Relaxed structures: K

Films of K with (110) faces were cut to different thicknesses. Each has the bulk's composition, and bare surfaces. The in-plane lattice was held at the bulk's, and all atoms relaxed.

K (Im-3m), relaxed in vdW-DF2 (SIESTA):
{"group": "Im-3m", "cell": {"a": 5.013}, "sites": [["K", "2a", 0, 0, 0]]}

The (110) surface of K (Im-3m), 3.7 Å film, relaxed in PBEsol (Quantum ESPRESSO) (doubtful):
1
Lattice="4.4648 0 0 -1.4883 4.2094 0 0 0 13" pbc="T T F"
K 1.488 2.105 6.5

The (110) surface of K (Im-3m), 3.7 Å film, relaxed in PBE (GPAW):
1
Lattice="4.5415 0 0 -1.5138 4.2817 0 0 0 13" pbc="T T F"
K 1.514 2.141 6.5

The (110) surface of K (Im-3m), 3.7 Å film, relaxed in vdW-DF2 (SIESTA):
1
Lattice="4.3415 0 0 -1.4472 4.0932 0 0 0 13" pbc="T T F"
K 1.447 2.047 6.5

The (110) surface of K (Im-3m), 7.4 Å film, relaxed in PBEsol (Quantum ESPRESSO) (doubtful):
2
Lattice="4.4648 0 0 -1.4883 4.2094 0 0 0 16.6913" pbc="T T F"
K 1.488 2.105 6.548
K 0 0 10.144

The (110) surface of K (Im-3m), 7.4 Å film, relaxed in PBE (GPAW):
2
Lattice="4.5415 0 0 -1.5138 4.2817 0 0 0 16.6913" pbc="T T F"
K 1.514 2.141 6.521
K 0 0 10.17

The (110) surface of K (Im-3m), 7.4 Å film, relaxed in vdW-DF2 (SIESTA):
2
Lattice="4.3415 0 0 -1.4472 4.0932 0 0 0 16.6913" pbc="T T F"
K 1.447 2.047 6.573
K 0 0 10.118

The (110) surface of K (Im-3m), 11.1 Å film, relaxed in PBEsol (Quantum ESPRESSO) (doubtful):
3
Lattice="4.4648 0 0 -1.4883 4.2094 0 0 0 20.3826" pbc="T T F"
K 1.488 2.105 6.519
K 0 0 10.191
K 1.488 2.105 13.863

The (110) surface of K (Im-3m), 11.1 Å film, relaxed in PBE (GPAW):
3
Lattice="4.5415 0 0 -1.5138 4.2817 0 0 0 20.3826" pbc="T T F"
K 1.514 2.141 6.48
K 0 0 10.191
K 1.514 2.141 13.903

The (110) surface of K (Im-3m), 11.1 Å film, relaxed in vdW-DF2 (SIESTA):
3
Lattice="4.3415 0 0 -1.4472 4.0932 0 0 0 20.3826" pbc="T T F"
K 1.447 2.047 6.635
K 0 0 10.191
K 1.447 2.047 13.748

The (110) surface of K (Im-3m), 14.8 Å film, relaxed in PBEsol (Quantum ESPRESSO) (doubtful):
4
Lattice="4.4648 0 0 -1.4883 4.2094 0 0 0 24.0739" pbc="T T F"
K 1.488 2.105 6.509
K 0 0 10.179
K 1.488 2.105 13.895
K 0 0 17.565

The (110) surface of K (Im-3m), 14.8 Å film, relaxed in PBE (GPAW):
4
Lattice="4.5415 0 0 -1.5138 4.2817 0 0 0 24.0739" pbc="T T F"
K 1.514 2.141 6.492
K 0 0 10.174
K 1.514 2.141 13.9
K 0 0 17.582

The (110) surface of K (Im-3m), 14.8 Å film, relaxed in vdW-DF2 (SIESTA):
4
Lattice="4.3415 0 0 -1.4472 4.0932 0 0 0 24.0739" pbc="T T F"
K 1.447 2.047 6.716
K 0 0 10.263
K 1.447 2.047 13.811
K 0 0 17.358
